Relaxed structures: CdHgTe2

Films of CdHgTe2 with (110) faces were cut to different thicknesses. Each has the bulk's composition, and bare surfaces. Indices refer to the conventional cell of the ordered crystal (Pmc21). On the hexagonal axes of the simpler crystal in which Cd and Hg aren't told apart, (110) is of the type {10-10}. The in-plane lattice was held at the bulk's, and all atoms relaxed.

The (110) surface of CdHgTe2 (Pmc21), 4.0 Å film, relaxed in r2SCAN (VASP):
8
Lattice="7.6137 0 0 0 9.2691 0 0 0 14.3327" pbc="T T F"
Te 1.134 2.324 6.148
Te 1.134 6.953 6.111
Cd 7.445 0 6.988
Hg 7.418 4.646 6.981
Cd 3.638 2.327 7.345
Hg 3.611 6.949 7.351
Te 4.941 0.002 8.185
Te 4.941 4.643 8.221

The (110) surface of CdHgTe2 (Pmc21), 4.0 Å film, relaxed in PBEsol (Quantum ESPRESSO):
8
Lattice="7.5526 0 0 0 9.1933 0 0 0 14.3327" pbc="T T F"
Te 1.13 2.301 6.128
Te 1.128 6.899 6.104
Cd 7.378 0.001 6.982
Hg 7.357 4.605 6.971
Cd 3.602 2.307 7.351
Hg 3.581 6.896 7.362
Te 4.906 0.006 8.205
Te 4.904 4.602 8.229

The (110) surface of CdHgTe2 (Pmc21), 8.0 Å film, relaxed in r2SCAN (VASP):
16
Lattice="7.6137 0 0 0 9.2691 0 0 0 18.3132" pbc="T T F"
Te 0.915 2.299 6.208
Te 0.891 6.989 6.208
Cd 3.456 2.335 7.223
Hg 3.424 6.913 7.198
Cd 0.201 0.015 7.725
Hg 0.37 4.638 7.657
Te 4.905 4.639 7.876
Te 4.871 9.261 7.867
Te 1.098 0.015 10.437
Te 1.064 4.661 10.446
Cd 4.007 4.638 10.589
Hg 4.177 0.016 10.657
Cd 7.263 2.319 11.09
Hg 7.231 7.009 11.116
Te 4.722 2.355 12.105
Te 4.698 6.934 12.105

The (110) surface of CdHgTe2 (Pmc21), 8.0 Å film, relaxed in PBEsol (Quantum ESPRESSO):
16
Lattice="7.5526 0 0 0 9.1933 0 0 0 18.3132" pbc="T T F"
Te 0.899 2.278 6.236
Te 0.877 6.929 6.237
Cd 3.426 2.314 7.243
Hg 3.407 6.872 7.213
Hg 0.33 4.599 7.685
Cd 0.214 0.012 7.75
Te 4.878 4.601 7.877
Te 4.85 9.192 7.879
Te 1.102 0.014 10.436
Te 1.074 4.617 10.434
Hg 4.106 0.017 10.628
Cd 3.99 4.604 10.563
Cd 7.202 2.301 11.07
Hg 7.183 6.937 11.101
Te 4.676 2.338 12.077
Te 4.654 6.879 12.077

The (110) surface of CdHgTe2 (Pmc21), 11.9 Å film, relaxed in r2SCAN (VASP):
24
Lattice="7.6137 0 0 0 9.2691 0 0 0 22.2938" pbc="T T F"
Te 0.883 2.302 6.191
Te 0.859 6.988 6.193
Cd 3.433 2.337 7.174
Hg 3.398 6.92 7.16
Hg 0.299 4.638 7.633
Cd 0.154 0.017 7.695
Te 4.873 4.641 7.849
Te 4.844 9.267 7.834
Te 1.022 0.022 10.414
Te 1.023 4.641 10.41
Cd 3.879 4.651 10.528
Hg 3.886 0.012 10.551
Hg 0.079 6.968 11.743
Cd 0.072 2.329 11.765
Te 4.83 2.34 11.884
Te 4.828 6.958 11.88
Te 1.067 2.339 14.445
Te 1.037 6.982 14.46
Cd 3.961 6.963 14.598
Hg 4.106 2.342 14.661
Hg 7.205 0.06 15.134
Cd 7.24 4.643 15.12
Te 4.689 4.678 16.102
Te 4.666 9.262 16.101

The (110) surface of CdHgTe2 (Pmc21), 11.9 Å film, relaxed in PBEsol (Quantum ESPRESSO):
24
Lattice="7.5526 0 0 0 9.1933 0 0 0 22.2938" pbc="T T F"
Te 0.87 2.282 6.236
Te 0.846 6.931 6.237
Cd 3.403 2.317 7.22
Hg 3.379 6.872 7.196
Cd 0.167 0.016 7.738
Hg 0.271 4.601 7.676
Te 4.82 0 7.865
Te 4.844 4.603 7.884
Te 1.012 0.022 10.429
Te 1.013 4.601 10.417
Hg 3.852 0.016 10.548
Cd 3.843 4.611 10.533
Hg 0.076 6.907 11.746
Cd 0.067 2.313 11.76
Te 4.79 2.322 11.876
Te 4.789 6.901 11.865
Te 1.068 2.32 14.41
Te 1.044 6.923 14.428
Hg 4.047 2.322 14.618
Cd 3.943 6.907 14.555
Hg 7.156 0.051 15.098
Cd 7.179 4.606 15.074
Te 4.646 4.641 16.058
Te 4.622 9.185 16.057
